Relaxed structures: Pb3SeO5

Sheets with different numbers of (010) layers were taken from layered Pb3SeO5, stacked as in the bulk. Each sheet stands free in vacuum, and its atoms and in-plane lattice relaxed.

A sheet of Pb3SeO5 (Cmc21), 1 layer, relaxed in r2SCAN+rVV10:
18
Lattice="10.5476 0 0 0 5.6751 0 0 0 19.0039" pbc="T T F"
O 5.274 4.335 6.911
Se 5.274 5.625 7.924
Pb 0 0.134 8.305
Pb 2.742 3.129 8.271
Pb 7.806 3.129 8.271
O 3.925 5.209 8.94
O 6.623 5.209 8.94
O 1.384 1.549 9.466
O 9.164 1.549 9.466
O 1.384 4.386 9.538
O 9.164 4.386 9.538
O 3.925 2.371 10.064
O 6.623 2.371 10.064
Pb 2.742 0.291 10.733
Pb 7.806 0.291 10.733
Pb 0 2.972 10.699
Se 5.274 2.788 11.08
O 5.274 1.497 12.092

A sheet of Pb3SeO5 (Cmc21), 1 layer, relaxed in rVV10:
18
Lattice="10.7931 0 0 0 5.8247 0 0 0 19.0039" pbc="T T F"
O 5.397 4.439 6.832
Se 5.397 5.758 7.86
Pb 0 0.14 8.294
Pb 2.819 3.217 8.272
Pb 7.974 3.217 8.272
O 4.01 5.346 8.898
O 6.783 5.346 8.898
O 1.42 1.596 9.461
O 9.373 1.596 9.461
O 1.42 4.508 9.543
O 9.373 4.508 9.543
O 4.01 2.434 10.106
O 6.783 2.434 10.106
Pb 2.819 0.304 10.732
Pb 7.974 0.304 10.732
Pb 0 3.053 10.709
Se 5.397 2.845 11.144
O 5.397 1.527 12.172

A sheet of Pb3SeO5 (Cmc21), 2 layers, relaxed in r2SCAN+rVV10:
36
Lattice="10.518 0 0 0 5.6901 0 0 0 24.3674" pbc="T T F"
O 5.259 4.075 6.952
Se 5.259 5.491 7.802
Pb 0 0.04 8.246
Pb 2.815 2.983 8.284
Pb 7.703 2.983 8.284
O 3.894 5.215 8.831
O 6.624 5.215 8.831
O 1.399 1.438 9.417
O 9.119 1.438 9.417
O 1.391 4.276 9.461
O 9.127 4.276 9.461
O 3.914 2.424 10.243
O 6.604 2.424 10.243
Pb 2.567 0.102 10.699
Pb 7.951 0.102 10.699
Pb 0 2.894 10.697
Se 5.259 3.267 10.904
O 0 5.558 11.87
O 5.259 2.713 12.497
Se 0 0.422 13.464
Pb 5.259 0.049 13.671
Pb 2.692 2.947 13.669
Pb 7.826 2.947 13.669
O 1.345 5.269 14.124
O 9.173 5.269 14.124
O 3.868 1.431 14.906
O 6.65 1.431 14.906
O 3.86 4.283 14.951
O 6.658 4.283 14.951
O 1.365 2.37 15.537
O 9.153 2.37 15.537
Pb 2.444 0.138 16.084
Pb 8.074 0.138 16.084
Pb 5.259 2.885 16.122
Se 0 2.646 16.565
O 0 1.23 17.416

A sheet of Pb3SeO5 (Cmc21), 2 layers, relaxed in rVV10:
36
Lattice="10.7771 0 0 0 5.8203 0 0 0 24.3674" pbc="T T F"
O 5.389 4.218 6.84
Se 5.389 5.621 7.77
Pb 0 0.05 8.18
Pb 2.899 3.056 8.244
Pb 7.879 3.056 8.244
O 3.995 5.299 8.814
O 6.783 5.299 8.814
O 1.435 1.486 9.36
O 9.343 1.486 9.36
O 1.426 4.379 9.408
O 9.351 4.379 9.408
O 4.005 2.444 10.248
O 6.772 2.444 10.248
Pb 2.615 0.117 10.678
Pb 8.162 0.117 10.678
Pb 0 2.975 10.661
Se 5.389 3.316 10.896
O 0 5.7 11.831
O 5.389 2.79 12.536
Se 0 0.406 13.471
Pb 5.389 0.065 13.707
Pb 2.773 3.028 13.689
Pb 8.004 3.028 13.689
O 1.384 5.354 14.12
O 9.393 5.354 14.12
O 3.962 1.469 14.959
O 6.815 1.469 14.959
O 3.954 4.396 15.007
O 6.823 4.396 15.007
O 1.394 2.389 15.553
O 9.383 2.389 15.553
Pb 2.49 0.146 16.123
Pb 8.287 0.146 16.123
Pb 5.389 2.96 16.187
Se 0 2.711 16.598
O 0 1.308 17.528
